Relaxed structures: Nb5Pd

Biaxial strain was applied to Nb5Pd in the (010) plane. Positive strain is tensile. Indices refer to the conventional cell of the ordered crystal (Cmmm). On the cubic axes of the simpler crystal in which Nb and Pd aren't told apart, (010) is of the type {110}. The atoms and the rest of the lattice relaxed, so that the only stress is the imposed one.

Nb5Pd (Cmmm), relaxed in AM05 (VASP):
{"group": "Cmmm", "cell": {"a": 4.618, "b": 13.46, "c": 3.304}, "sites": [["Nb", "2a", 0, 0, 0], ["Nb", "4i", 0, 0.3316, 0], ["Nb", "4j", 0, 0.1632, 0.5], ["Pd", "2c", 0, 0.5, 0.5]]}

Nb5Pd (Cmmm), relaxed in r2SCAN+D3(BJ) (our DFT code):
{"group": "Cmmm", "cell": {"a": 4.63, "b": 13.444, "c": 3.299}, "sites": [["Nb", "2a", 0, 0, 0], ["Nb", "4i", 0, 0.3313, 0], ["Nb", "4j", 0, 0.163, 0.5], ["Pd", "2c", 0, 0.5, 0.5]]}

Nb5Pd (Cmmm), relaxed in HSE06 (our DFT code):
{"group": "Cmmm", "cell": {"a": 4.648, "b": 13.431, "c": 3.31}, "sites": [["Nb", "2a", 0, 0, 0], ["Nb", "4i", 0, 0.3304, 0], ["Nb", "4j", 0, 0.1628, 0.5], ["Pd", "2c", 0, 0.5, 0.5]]}

Nb5Pd (Cmmm), -2% biaxial strain in the (010) plane, relaxed in r2SCAN (our DFT code):
{"group": "Cmmm", "cell": {"a": 4.566, "b": 13.806, "c": 3.254}, "sites": [["Nb", "2a", 0, 0, 0], ["Nb", "4i", 0, 0.3315, 0], ["Nb", "4j", 0, 0.1624, 0.5], ["Pd", "2c", 0, 0.5, 0.5]]}

Nb5Pd (Cmmm), -2% biaxial strain in the (010) plane, relaxed in PBEsol (our DFT code):
{"group": "Cmmm", "cell": {"a": 4.518, "b": 13.71, "c": 3.228}, "sites": [["Nb", "2a", 0, 0, 0], ["Nb", "4i", 0, 0.3315, 0], ["Nb", "4j", 0, 0.1624, 0.5], ["Pd", "2c", 0, 0.5, 0.5]]}

Nb5Pd (Cmmm), -2% biaxial strain in the (010) plane, relaxed in optPBE-vdW (VASP):
{"group": "Cmmm", "cell": {"a": 4.582, "b": 13.886, "c": 3.269}, "sites": [["Nb", "2a", 0, 0, 0], ["Nb", "4i", 0, 0.3313, 0], ["Nb", "4j", 0, 0.1627, 0.5], ["Pd", "2c", 0, 0.5, 0.5]]}

Nb5Pd (Cmmm), -2% biaxial strain in the (010) plane, relaxed in r2SCAN+D3(BJ) (our DFT code):
{"group": "Cmmm", "cell": {"a": 4.537, "b": 13.734, "c": 3.233}, "sites": [["Nb", "2a", 0, 0, 0], ["Nb", "4i", 0, 0.3315, 0], ["Nb", "4j", 0, 0.1623, 0.5], ["Pd", "2c", 0, 0.5, 0.5]]}

Nb5Pd (Cmmm), -2% biaxial strain in the (010) plane, relaxed in HSE06 (our DFT code):
{"group": "Cmmm", "cell": {"a": 4.554, "b": 13.729, "c": 3.244}, "sites": [["Nb", "2a", 0, 0, 0], ["Nb", "4i", 0, 0.3309, 0], ["Nb", "4j", 0, 0.1625, 0.5], ["Pd", "2c", 0, 0.5, 0.5]]}

Nb5Pd (Cmmm), -1% biaxial strain in the (010) plane, relaxed in r2SCAN (our DFT code):
{"group": "Cmmm", "cell": {"a": 4.613, "b": 13.653, "c": 3.287}, "sites": [["Nb", "2a", 0, 0, 0], ["Nb", "4i", 0, 0.3314, 0], ["Nb", "4j", 0, 0.1628, 0.5], ["Pd", "2c", 0, 0.5, 0.5]]}

Nb5Pd (Cmmm), -1% biaxial strain in the (010) plane, relaxed in PBEsol (our DFT code):
{"group": "Cmmm", "cell": {"a": 4.564, "b": 13.557, "c": 3.261}, "sites": [["Nb", "2a", 0, 0, 0], ["Nb", "4i", 0, 0.3313, 0], ["Nb", "4j", 0, 0.1628, 0.5], ["Pd", "2c", 0, 0.5, 0.5]]}

Nb5Pd (Cmmm), -1% biaxial strain in the (010) plane, relaxed in optPBE-vdW (VASP):
{"group": "Cmmm", "cell": {"a": 4.629, "b": 13.731, "c": 3.302}, "sites": [["Nb", "2a", 0, 0, 0], ["Nb", "4i", 0, 0.3311, 0], ["Nb", "4j", 0, 0.1631, 0.5], ["Pd", "2c", 0, 0.5, 0.5]]}

Nb5Pd (Cmmm), -1% biaxial strain in the (010) plane, relaxed in r2SCAN+D3(BJ) (our DFT code):
{"group": "Cmmm", "cell": {"a": 4.584, "b": 13.583, "c": 3.266}, "sites": [["Nb", "2a", 0, 0, 0], ["Nb", "4i", 0, 0.3314, 0], ["Nb", "4j", 0, 0.1627, 0.5], ["Pd", "2c", 0, 0.5, 0.5]]}

Nb5Pd (Cmmm), -1% biaxial strain in the (010) plane, relaxed in HSE06 (our DFT code):
{"group": "Cmmm", "cell": {"a": 4.6, "b": 13.574, "c": 3.278}, "sites": [["Nb", "2a", 0, 0, 0], ["Nb", "4i", 0, 0.3307, 0], ["Nb", "4j", 0, 0.1627, 0.5], ["Pd", "2c", 0, 0.5, 0.5]]}

Nb5Pd (Cmmm), +1% biaxial strain in the (010) plane, relaxed in r2SCAN (our DFT code):
{"group": "Cmmm", "cell": {"a": 4.706, "b": 13.376, "c": 3.354}, "sites": [["Nb", "2a", 0, 0, 0], ["Nb", "4i", 0, 0.3312, 0], ["Nb", "4j", 0, 0.1634, 0.5], ["Pd", "2c", 0, 0.5, 0.5]]}

Nb5Pd (Cmmm), +1% biaxial strain in the (010) plane, relaxed in PBEsol (our DFT code):
{"group": "Cmmm", "cell": {"a": 4.657, "b": 13.284, "c": 3.327}, "sites": [["Nb", "2a", 0, 0, 0], ["Nb", "4i", 0, 0.3311, 0], ["Nb", "4j", 0, 0.1633, 0.5], ["Pd", "2c", 0, 0.5, 0.5]]}

Nb5Pd (Cmmm), +1% biaxial strain in the (010) plane, relaxed in optPBE-vdW (VASP):
{"group": "Cmmm", "cell": {"a": 4.722, "b": 13.455, "c": 3.369}, "sites": [["Nb", "2a", 0, 0, 0], ["Nb", "4i", 0, 0.3309, 0], ["Nb", "4j", 0, 0.1637, 0.5], ["Pd", "2c", 0, 0.5, 0.5]]}

Nb5Pd (Cmmm), +1% biaxial strain in the (010) plane, relaxed in r2SCAN+D3(BJ) (our DFT code):
{"group": "Cmmm", "cell": {"a": 4.676, "b": 13.31, "c": 3.332}, "sites": [["Nb", "2a", 0, 0, 0], ["Nb", "4i", 0, 0.3312, 0], ["Nb", "4j", 0, 0.1632, 0.5], ["Pd", "2c", 0, 0.5, 0.5]]}

Nb5Pd (Cmmm), +1% biaxial strain in the (010) plane, relaxed in HSE06 (our DFT code):
{"group": "Cmmm", "cell": {"a": 4.693, "b": 13.304, "c": 3.344}, "sites": [["Nb", "2a", 0, 0, 0], ["Nb", "4i", 0, 0.3302, 0], ["Nb", "4j", 0, 0.1631, 0.5], ["Pd", "2c", 0, 0.5, 0.5]]}

Nb5Pd (Cmmm), +2% biaxial strain in the (010) plane, relaxed in r2SCAN (our DFT code):
{"group": "Cmmm", "cell": {"a": 4.752, "b": 13.246, "c": 3.387}, "sites": [["Nb", "2a", 0, 0, 0], ["Nb", "4i", 0, 0.3311, 0], ["Nb", "4j", 0, 0.1636, 0.5], ["Pd", "2c", 0, 0.5, 0.5]]}

Nb5Pd (Cmmm), +2% biaxial strain in the (010) plane, relaxed in PBEsol (our DFT code):
{"group": "Cmmm", "cell": {"a": 4.703, "b": 13.16, "c": 3.36}, "sites": [["Nb", "2a", 0, 0, 0], ["Nb", "4i", 0, 0.3312, 0], ["Nb", "4j", 0, 0.1636, 0.5], ["Pd", "2c", 0, 0.5, 0.5]]}

Nb5Pd (Cmmm), +2% biaxial strain in the (010) plane, relaxed in AM05 (VASP):
{"group": "Cmmm", "cell": {"a": 4.71, "b": 13.204, "c": 3.37}, "sites": [["Nb", "2a", 0, 0, 0], ["Nb", "4i", 0, 0.3316, 0], ["Nb", "4j", 0, 0.1637, 0.5], ["Pd", "2c", 0, 0.5, 0.5]]}

Nb5Pd (Cmmm), +2% biaxial strain in the (010) plane, relaxed in optPBE-vdW (VASP):
{"group": "Cmmm", "cell": {"a": 4.769, "b": 13.327, "c": 3.402}, "sites": [["Nb", "2a", 0, 0, 0], ["Nb", "4i", 0, 0.3308, 0], ["Nb", "4j", 0, 0.1639, 0.5], ["Pd", "2c", 0, 0.5, 0.5]]}

Nb5Pd (Cmmm), +2% biaxial strain in the (010) plane, relaxed in r2SCAN+D3(BJ) (our DFT code):
{"group": "Cmmm", "cell": {"a": 4.723, "b": 13.181, "c": 3.365}, "sites": [["Nb", "2a", 0, 0, 0], ["Nb", "4i", 0, 0.3311, 0], ["Nb", "4j", 0, 0.1634, 0.5], ["Pd", "2c", 0, 0.5, 0.5]]}

Nb5Pd (Cmmm), +2% biaxial strain in the (010) plane, relaxed in HSE06 (our DFT code):
{"group": "Cmmm", "cell": {"a": 4.74, "b": 13.174, "c": 3.377}, "sites": [["Nb", "2a", 0, 0, 0], ["Nb", "4i", 0, 0.33, 0], ["Nb", "4j", 0, 0.1635, 0.5], ["Pd", "2c", 0, 0.5, 0.5]]}

Nb5Pd (Cmmm), +2% biaxial strain in the (010) plane, other dimensions held, relaxed in r2SCAN (our DFT code):
{"group": "Cmmm", "cell": {"a": 4.752, "b": 13.512, "c": 3.387}, "sites": [["Nb", "2a", 0, 0, 0], ["Nb", "4i", 0, 0.3311, 0], ["Nb", "4j", 0, 0.1635, 0.5], ["Pd", "2c", 0, 0.5, 0.5]]}

Nb5Pd (Cmmm), +2% biaxial strain in the (010) plane, other dimensions held, relaxed in PBEsol (our DFT code):
{"group": "Cmmm", "cell": {"a": 4.703, "b": 13.417, "c": 3.36}, "sites": [["Nb", "2a", 0, 0, 0], ["Nb", "4i", 0, 0.3311, 0], ["Nb", "4j", 0, 0.1634, 0.5], ["Pd", "2c", 0, 0.5, 0.5]]}

Nb5Pd (Cmmm), +2% biaxial strain in the (010) plane, other dimensions held, relaxed in optPBE-vdW (VASP):
{"group": "Cmmm", "cell": {"a": 4.769, "b": 13.589, "c": 3.402}, "sites": [["Nb", "2a", 0, 0, 0], ["Nb", "4i", 0, 0.3307, 0], ["Nb", "4j", 0, 0.1638, 0.5], ["Pd", "2c", 0, 0.5, 0.5]]}

Nb5Pd (Cmmm), +2% biaxial strain in the (010) plane, other dimensions held, relaxed in r2SCAN+D3(BJ) (our DFT code):
{"group": "Cmmm", "cell": {"a": 4.723, "b": 13.445, "c": 3.365}, "sites": [["Nb", "2a", 0, 0, 0], ["Nb", "4i", 0, 0.3312, 0], ["Nb", "4j", 0, 0.1633, 0.5], ["Pd", "2c", 0, 0.5, 0.5]]}

Nb5Pd (Cmmm), +2% biaxial strain in the (010) plane, other dimensions held, relaxed in HSE06 (our DFT code):
{"group": "Cmmm", "cell": {"a": 4.74, "b": 13.431, "c": 3.377}, "sites": [["Nb", "2a", 0, 0, 0], ["Nb", "4i", 0, 0.3299, 0], ["Nb", "4j", 0, 0.1633, 0.5], ["Pd", "2c", 0, 0.5, 0.5]]}
